Relaxed structures: CaGe2O5

The amount of Cd in CaGe2O5 was varied, by putting it in place of one Ca atom in cells of 48 and 32 atoms. In each cell the atoms and the lattice relaxed.

CaGe2O5 (C2/c), relaxed in r2SCAN+SOC:
{"group": "C2/c", "cell": {"a": 6.558, "b": 8.786, "c": 6.886, "beta": 113.21}, "sites": [["Ca", "4e", 0, 0.3291, 0.75], ["Ge", "4a", 0, 0, 0], ["Ge", "4e", 0, 0.315, 0.25], ["O", "4e", 0, 0.0689, 0.75], ["O", "8f", 0.1055, 0.2019, 0.1017], ["O", "8f", 0.1934, 0.44, 0.4266]]}

Cd substituting for Ca in CaGe2O5 (C2/c), 16.7% Cd, relaxed in HSE06:
48
Lattice="-0.5412 -4.381 -6.3343 -0.5412 4.381 -6.3343 9.879 4.381 -0.0416" pbc="T T T"
Ca 1.524 1.513 -11.093
Ge 4.816 2.764 -11.109
O 8.107 3.787 -11.124
O 3.728 1.779 -10.159
O 5.624 3.863 -10.015
Ge 4.127 0.002 -9.524
Ge 7.427 4.375 -9.533
O -0.642 0.484 -9.01
O 5.928 0.519 -9.036
O 1.23 2.609 -8.86
O 7.832 2.603 -8.892
Cd 0.147 -1.519 -7.921
O 3.431 0.589 -7.938
Ge 0.147 1.606 -7.921
Ge 6.74 1.619 -7.944
Ca 3.442 2.868 -7.937
O 6.742 4.97 -7.947
O 2.34 -1.778 -6.992
O 5.647 2.606 -7
O 8.942 6.99 -7.025
O 7.54 0.515 -6.851
O 0.935 0.484 -6.833
O 4.245 4.9 -6.848
Ge 2.745 -0.005 -6.351
Ge 6.045 4.383 -6.361
Ge -0.541 -4.372 -6.33
O 4.548 -0.518 -5.869
O 1.256 3.869 -5.861
O 7.834 3.874 -5.861
O -0.137 -2.609 -5.673
O 3.143 1.774 -5.718
O 6.444 6.16 -5.725
O 2.065 -0.594 -4.76
Ca 5.357 1.514 -4.775
Ge 2.063 2.769 -4.765
Ge 8.65 2.769 -4.785
O 5.357 3.791 -4.775
Ca 8.648 5.894 -4.791
O 0.972 1.772 -3.835
O 7.571 1.774 -3.832
O 2.879 3.874 -3.689
O 9.457 3.869 -3.689
Ge 1.375 0.009 -3.178
O 3.174 0.515 -2.699
O 5.067 2.606 -2.55
O 0.688 0.623 -1.587
Ge 3.974 1.619 -1.606
Ca 7.272 2.868 -1.613

Cd substituting for Ca in CaGe2O5 (C2/c), 16.7% Cd, relaxed in PBEsol:
48
Lattice="-0.5504 -4.3902 -6.3378 -0.5504 4.3902 -6.3378 9.8417 4.3902 -0.0241" pbc="T T T"
Ca 1.5 1.498 -11.093
Ge 4.778 2.768 -11.105
O 8.055 3.763 -11.115
O 3.672 1.783 -10.155
O 5.559 3.873 -9.974
Ge 4.096 0.002 -9.519
Ge 7.383 4.385 -9.524
O -0.625 0.485 -9.055
O 5.918 0.52 -9.064
O 1.236 2.615 -8.86
O 7.817 2.609 -8.88
Cd 0.132 -1.504 -7.924
O 3.403 0.621 -7.934
Ge 0.132 1.612 -7.924
Ge 6.702 1.626 -7.933
Ca 3.414 2.891 -7.934
O 6.703 5.011 -7.938
O 2.289 -1.781 -6.992
O 5.587 2.612 -6.994
O 8.87 7.005 -7.012
O 0.889 0.485 -6.794
O 7.472 0.515 -6.803
O 4.188 4.91 -6.809
Ge 6.01 4.393 -6.353
Ge -0.549 -4.381 -6.333
Ge 2.723 -0.005 -6.348
O 4.547 -0.517 -5.899
O 1.269 3.879 -5.896
O 7.821 3.885 -5.884
O -0.119 -2.619 -5.668
O 3.148 1.778 -5.714
O 6.434 6.173 -5.717
O 2.051 -0.627 -4.758
Ca 5.328 1.501 -4.767
Ge 2.048 2.772 -4.762
Ge 8.609 2.772 -4.773
O 5.328 3.77 -4.767
Ca 8.606 5.888 -4.78
O 0.933 1.772 -3.842
O 7.509 1.778 -3.821
O 2.836 3.885 -3.65
O 9.387 3.879 -3.639
Ge 1.364 0.009 -3.178
O 3.185 0.515 -2.732
O 5.07 2.612 -2.541
O 0.683 0.65 -1.586
Ge 3.954 1.626 -1.601
Ca 7.242 2.891 -1.601

Cd substituting for Ca in CaGe2O5 (C2/c), 16.7% Cd, relaxed in r2SCAN:
48
Lattice="-0.5575 -4.3863 -6.3316 -0.5575 4.3863 -6.3316 9.8338 4.3863 -0.0124" pbc="T T T"
Ca 1.485 1.501 -11.08
Ge 4.761 2.766 -11.088
O 8.037 3.779 -11.093
O 3.668 1.777 -10.143
O 5.554 3.859 -9.969
Ge 4.08 0.002 -9.505
Ge 7.367 4.382 -9.505
O -0.648 0.496 -9.032
O 5.891 0.53 -9.036
O 7.789 2.611 -8.857
O 1.213 2.616 -8.848
Cd 0.123 -1.508 -7.916
O 3.391 0.601 -7.922
Ge 0.123 1.611 -7.916
Ge 6.687 1.624 -7.918
Ca 3.403 2.885 -7.922
O 6.688 4.988 -7.922
O 2.29 -1.775 -6.986
O 5.587 2.614 -6.982
O 8.866 7.002 -6.996
O 0.893 0.496 -6.799
O 7.469 0.524 -6.8
O 4.188 4.916 -6.808
Ge -0.557 -4.378 -6.328
Ge 2.712 -0.005 -6.338
Ge 5.999 4.388 -6.339
O 4.525 -0.527 -5.875
O 1.25 3.865 -5.875
O 7.797 3.871 -5.857
O -0.139 -2.617 -5.668
O 3.126 1.772 -5.701
O 6.411 6.163 -5.7
O 2.042 -0.607 -4.751
Ca 5.318 1.502 -4.756
Ge 2.04 2.77 -4.754
Ge 8.597 2.77 -4.758
O 5.318 3.785 -4.756
Ca 8.594 5.887 -4.763
O 0.942 1.769 -3.832
O 7.511 1.772 -3.811
O 2.84 3.871 -3.655
O 9.387 3.865 -3.637
Ge 1.359 0.008 -3.172
O 3.168 0.524 -2.712
O 5.05 2.614 -2.53
O 0.68 0.629 -1.584
Ge 3.95 1.624 -1.594
Ca 7.234 2.885 -1.59

Cd substituting for Ca in CaGe2O5 (C2/c), 16.7% Cd, relaxed in r2SCAN+SOC:
48
Lattice="-0.5572 -4.3859 -6.3313 -0.5572 4.3859 -6.3313 9.8337 4.3859 -0.0128" pbc="T T T"
Ca 1.485 1.5 -11.08
Ge 4.761 2.765 -11.087
O 8.038 3.779 -11.092
O 3.669 1.777 -10.143
O 5.555 3.859 -9.969
Ge 4.081 0.002 -9.504
Ge 7.367 4.381 -9.505
O -0.647 0.496 -9.031
O 5.892 0.53 -9.036
O 7.789 2.611 -8.857
O 1.213 2.616 -8.847
Cd 0.123 -1.508 -7.915
O 3.392 0.601 -7.921
Ge 0.123 1.611 -7.915
Ge 6.687 1.624 -7.918
Ca 3.403 2.885 -7.921
O 6.688 4.987 -7.922
O 2.291 -1.775 -6.986
O 5.587 2.614 -6.982
O 8.867 7.002 -6.996
O 0.893 0.496 -6.799
O 7.469 0.524 -6.8
O 4.188 4.916 -6.808
Ge -0.556 -4.378 -6.327
Ge 2.713 -0.005 -6.338
Ge 5.999 4.388 -6.339
O 4.525 -0.527 -5.874
O 1.25 3.865 -5.874
O 7.797 3.87 -5.857
O -0.139 -2.617 -5.668
O 3.126 1.772 -5.701
O 6.411 6.163 -5.7
O 2.042 -0.607 -4.751
Ca 5.318 1.502 -4.756
Ge 2.04 2.769 -4.754
Ge 8.597 2.769 -4.758
O 5.318 3.785 -4.756
Ca 8.594 5.886 -4.763
O 0.942 1.769 -3.832
O 7.511 1.772 -3.811
O 2.84 3.87 -3.655
O 9.387 3.865 -3.638
Ge 1.359 0.008 -3.172
O 3.168 0.524 -2.712
O 5.05 2.614 -2.53
O 0.68 0.629 -1.584
Ge 3.95 1.624 -1.594
Ca 7.234 2.885 -1.591

Cd substituting for Ca in CaGe2O5 (C2/c), 25% Cd, relaxed in HSE06:
32
Lattice="6.5878 0 -0.0327 -0.5366 -4.3765 -6.3356 -0.5366 4.3765 -6.3356" pbc="T T T"
O 4.83 -0.591 -11.118
O 2.353 -0.51 -10.027
Ge 4.143 -0.006 -9.527
O -0.638 0.481 -9.007
O 4.542 -1.778 -8.887
O 1.236 2.606 -8.863
Ge 3.447 -2.759 -7.94
Cd 0.153 -1.518 -7.924
O 3.447 0.584 -7.94
Ge 0.153 1.605 -7.924
Ca 3.447 2.863 -7.94
O 2.351 -1.778 -6.993
O 5.657 2.606 -7.016
O 4.253 -3.859 -6.846
O 0.943 0.481 -6.84
Ge 2.751 -0.006 -6.353
Ge -0.535 -4.365 -6.332
O 4.54 -0.51 -5.853
O 1.263 3.87 -5.863
O -0.131 -2.603 -5.675
O 3.143 1.776 -5.726
Ca 2.077 -2.863 -4.761
Ge 5.364 -1.609 -4.777
O 2.063 -0.591 -4.761
Ca 5.352 1.514 -4.784
Ge 2.066 2.767 -4.768
O 4.287 -2.601 -3.818
O 0.973 1.774 -3.837
O 6.167 -0.506 -3.682
Ge 1.377 0.012 -3.18
O 3.177 0.517 -2.698
O 0.689 0.623 -1.588

Cd substituting for Ca in CaGe2O5 (C2/c), 25% Cd, relaxed in PBEsol:
32
Lattice="6.5613 0 -0.0207 -0.546 -4.3862 -6.3395 -0.546 4.3862 -6.3395" pbc="T T T"
O 4.789 -0.625 -11.115
O 2.3 -0.511 -9.991
Ge 4.111 -0.006 -9.523
O -0.62 0.482 -9.053
O 4.539 -1.781 -8.88
O 1.242 2.613 -8.865
Ge 3.418 -2.761 -7.937
Cd 0.138 -1.503 -7.927
O 3.418 0.616 -7.937
Ge 0.138 1.612 -7.927
Ca 3.418 2.888 -7.937
O 2.298 -1.781 -6.994
O 5.595 2.613 -7.01
O 4.195 -3.866 -6.804
O 0.895 0.482 -6.801
Ge 2.726 -0.006 -6.352
Ge -0.544 -4.374 -6.334
O 4.537 -0.511 -5.884
O 1.275 3.881 -5.897
O -0.111 -2.613 -5.669
O 3.145 1.78 -5.724
Ca 2.063 -2.888 -4.756
Ge 5.334 -1.615 -4.77
O 2.048 -0.625 -4.759
Ca 5.32 1.498 -4.779
Ge 2.049 2.771 -4.765
O 4.238 -2.606 -3.811
O 0.933 1.773 -3.845
O 6.107 -0.505 -3.638
Ge 1.365 0.013 -3.18
O 3.188 0.52 -2.732
O 0.684 0.65 -1.587

Cd substituting for Ca in CaGe2O5 (C2/c), 25% Cd, relaxed in r2SCAN:
32
Lattice="6.5554 0 -0.0128 -0.5531 -4.3824 -6.3327 -0.5531 4.3824 -6.3327" pbc="T T T"
O 4.773 -0.605 -11.095
O 2.298 -0.522 -9.988
Ge 4.096 -0.005 -9.507
O -0.643 0.493 -9.03
O 4.513 -1.774 -8.859
O 1.218 2.614 -8.851
Ge 3.406 -2.759 -7.924
Cd 0.128 -1.508 -7.917
O 3.406 0.598 -7.924
Ge 0.128 1.611 -7.917
Ca 3.406 2.882 -7.924
O 2.298 -1.774 -6.988
O 5.593 2.614 -6.997
O 4.193 -3.854 -6.803
O 0.899 0.493 -6.805
Ge -0.551 -4.371 -6.328
Ge 2.716 -0.005 -6.341
O 4.514 -0.522 -5.86
O 1.256 3.867 -5.875
O -0.132 -2.612 -5.668
O 3.124 1.773 -5.709
Ge 5.323 -1.614 -4.759
O 2.039 -0.605 -4.752
Ca 5.31 1.501 -4.765
Ge 2.041 2.768 -4.756
Ca 2.055 -2.882 -4.75
O 4.241 -2.609 -3.806
O 0.941 1.77 -3.834
O 6.109 -0.515 -3.64
Ge 1.36 0.011 -3.174
O 3.171 0.529 -2.712
O 0.681 0.629 -1.585

Cd substituting for Ca in CaGe2O5 (C2/c), 25% Cd, relaxed in r2SCAN+SOC:
32
Lattice="6.5554 0 -0.013 -0.5529 -4.382 -6.3324 -0.5529 4.382 -6.3324" pbc="T T T"
O 4.773 -0.605 -11.095
O 2.298 -0.521 -9.987
Ge 4.096 -0.005 -9.506
O -0.643 0.493 -9.029
O 4.513 -1.774 -8.859
O 1.218 2.614 -8.851
Ge 3.406 -2.759 -7.924
Cd 0.128 -1.507 -7.917
O 3.406 0.598 -7.924
Ge 0.128 1.61 -7.917
Ca 3.406 2.882 -7.924
O 2.299 -1.774 -6.988
O 5.594 2.614 -6.997
O 4.193 -3.853 -6.803
O 0.9 0.493 -6.805
Ge -0.551 -4.371 -6.328
Ge 2.716 -0.005 -6.341
O 4.514 -0.521 -5.86
O 1.256 3.867 -5.875
O -0.132 -2.612 -5.668
O 3.124 1.773 -5.709
Ge 5.324 -1.614 -4.759
O 2.039 -0.605 -4.752
Ca 5.31 1.501 -4.765
Ge 2.041 2.768 -4.756
Ca 2.055 -2.881 -4.75
O 4.241 -2.609 -3.806
O 0.941 1.77 -3.834
O 6.109 -0.515 -3.64
Ge 1.36 0.011 -3.174
O 3.171 0.529 -2.712
O 0.681 0.629 -1.585
